Relaxed structures: Ru2Co3Al5

In Ru2Co3Al5, every Ru atom was replaced by Ni, Rh or Ir. Each began in the structure of Ru2Co3Al5, and the atoms and the lattice relaxed within its symmetry.

Ni2Co3Al5 (P-6m2), spin-polarized, relaxed in PBE (VASP):
{"group": "P-6m2", "cell": {"a": 2.686, "c": 21.29}, "sites": [["Al", "1f", "2/3", "1/3", 0.5], ["Al", "2h", "1/3", "2/3", 0.3843], ["Al", "2i", "2/3", "1/3", 0.271], ["Co", "1c", "1/3", "2/3", 0], ["Co", "2h", "1/3", "2/3", 0.181], ["Ni", "2i", "2/3", "1/3", 0.0902]]}

Ni2Co3Al5 (P-6m2), held on the lattice of Ru2Co3Al5, spin-polarized, relaxed in PBE (VASP):
{"group": "P-6m2", "cell": {"a": 2.718, "c": 21.464}, "sites": [["Al", "1f", "2/3", "1/3", 0.5], ["Al", "2h", "1/3", "2/3", 0.3831], ["Al", "2i", "2/3", "1/3", 0.2691], ["Co", "1c", "1/3", "2/3", 0], ["Co", "2h", "1/3", "2/3", 0.1798], ["Ni", "2i", "2/3", "1/3", 0.0896]]}
